Relaxed structures: SiGe

One point defect at a time was put into strained SiGe: Si vacancy; Si-on-Ge antisite; Cu interstitial. The perfect cell has 36 atoms. Its lattice was held, and the atoms relaxed.

SiGe (C2/m), under -1% of biaxial strain in the (11-20) plane ({110} on the underlying cubic axes), relaxed in PBEsol (GPAW):
{"group": "C2/m", "cell": {"a": 6.721, "b": 3.959, "c": 6.713, "beta": 109.49}, "sites": [["Ge", "4i", 0.0629, 0, 0.1928], ["Si", "4i", 0.0607, 0.5, 0.6839]]}

A neutral Si vacancy in SiGe (C2/m), under -1% of biaxial strain in the (11-20) plane ({110} on the underlying cubic axes), 36-atom cell, relaxed in PBEsol (GPAW):
35
Lattice="5.5912 3.1693 -5.9378 -5.5912 -3.1693 -5.9378 -8.958 6.3338 0" pbc="T T T"
Si -3.144 0.086 -9.896
Ge -2.397 2.566 -9.896
Ge -6.633 3.575 -9.896
Si -6.704 5.98 -9.896
Ge -5.282 0.373 -8.061
Ge -1.359 -0.374 -8.037
Ge -7.916 6.734 -7.963
Si -5.512 2.775 -7.899
Si 1.153 2.798 -7.937
Si -10.11 3.569 -7.896
Si -3.309 3.558 -7.89
Ge -3.373 5.954 -7.932
Si -8.9 0.389 -5.965
Si 0.079 5.945 -5.956
Si -6.73 5.973 -5.968
Si -4.519 6.739 -5.959
Si -4.438 -0.372 -5.918
Si -2.223 0.388 -5.913
Ge -8.964 2.785 -5.923
Ge -2.105 2.787 -5.899
Ge -13.507 3.565 -5.892
Ge -6.662 3.565 -5.918
Ge 4.232 2.796 -5.818
Ge 0.309 3.542 -5.794
Ge -0.993 -0.3 -3.959
Ge -5.666 0.315 -3.959
Si -5.548 2.736 -3.959
Si -3.32 3.53 -3.959
Si -10.072 3.609 -3.959
Ge -3.406 5.932 -3.959
Ge -7.64 6.993 -3.959
Si -2.223 0.388 -2.004
Ge -2.105 2.787 -2.018
Ge -6.662 3.565 -1.999
Si -6.73 5.973 -1.949

A neutral Si-on-Ge antisite in SiGe (C2/m), under -1% of biaxial strain in the (11-20) plane ({110} on the underlying cubic axes), 36-atom cell, relaxed in PBEsol (GPAW):
36
Lattice="5.5912 3.1693 -5.9378 -5.5912 -3.1693 -5.9378 -8.958 6.3338 0" pbc="T T T"
Si -2.267 0.384 -9.891
Ge -2.275 2.769 -9.896
Ge -6.677 3.561 -9.895
Si -6.7 5.95 -9.897
Ge -1.151 -0.397 -7.917
Si -5.56 0.399 -7.917
Si -5.577 2.746 -7.917
Si 1.14 2.789 -7.917
Si -3.386 3.544 -7.917
Si -10.095 3.55 -7.917
Ge -3.403 5.93 -7.917
Ge -7.801 6.736 -7.917
Si -4.473 -0.374 -5.969
Si -8.963 0.382 -5.943
Si -2.267 0.384 -5.943
Ge -8.987 2.767 -5.937
Ge -2.275 2.769 -5.938
Ge 4.431 2.769 -5.935
Ge -13.403 3.569 -5.94
Ge -6.677 3.561 -5.939
Ge 0.032 3.567 -5.931
Si -6.7 5.95 -5.937
Si 0.019 5.951 -5.941
Si -4.504 6.719 -5.937
Ge -1.16 -0.4 -3.961
Ge -5.559 0.397 -3.965
Si -5.572 2.782 -3.955
Si -10.095 3.549 -3.96
Si -3.372 3.552 -3.954
Ge -3.395 5.936 -3.959
Ge -7.812 6.738 -3.957
Si 1.118 2.796 -3.928
Si -2.254 0.393 -1.979
Ge -2.238 2.782 -1.979
Ge -6.686 3.561 -1.979
Si -6.704 5.948 -1.979

A neutral Cu interstitial in SiGe (C2/m), under -1% of biaxial strain in the (11-20) plane ({110} on the underlying cubic axes), 36-atom cell, relaxed in PBEsol (GPAW):
37
Lattice="5.5912 3.1693 -5.9378 -5.5912 -3.1693 -5.9378 -8.958 6.3338 0" pbc="T T T"
Ge -6.745 3.535 -9.993
Si -2.273 0.338 -9.944
Ge -2.325 2.718 -9.949
Si -6.729 5.913 -9.944
Ge -1.178 -0.447 -7.969
Ge -5.606 0.344 -7.99
Si 1.137 2.729 -7.984
Si -5.64 2.758 -8.017
Si -10.126 3.502 -7.974
Si -3.411 3.5 -7.96
Ge -3.45 5.886 -7.963
Ge -7.833 6.682 -7.967
Si -4.488 -0.467 -5.991
Si -8.997 0.344 -5.991
Si -2.283 0.343 -5.991
Cu -4.544 1.976 -5.991
Ge -9.037 2.72 -5.991
Ge 4.399 2.724 -5.991
Ge -2.185 2.758 -5.991
Ge -13.426 3.481 -5.991
Ge -6.739 3.534 -5.991
Ge 0.12 3.555 -5.991
Si -6.726 5.917 -5.991
Si -0.004 5.927 -5.991
Si -4.54 6.678 -5.991
Ge -1.178 -0.447 -4.013
Ge -5.606 0.344 -3.992
Si 1.137 2.729 -3.999
Si -5.64 2.758 -3.965
Si -10.126 3.502 -4.009
Si -3.411 3.5 -4.023
Ge -3.45 5.886 -4.02
Ge -7.833 6.682 -4.016
Si -2.273 0.338 -2.038
Ge -2.325 2.718 -2.033
Ge -6.745 3.535 -1.989
Si -6.729 5.913 -2.039
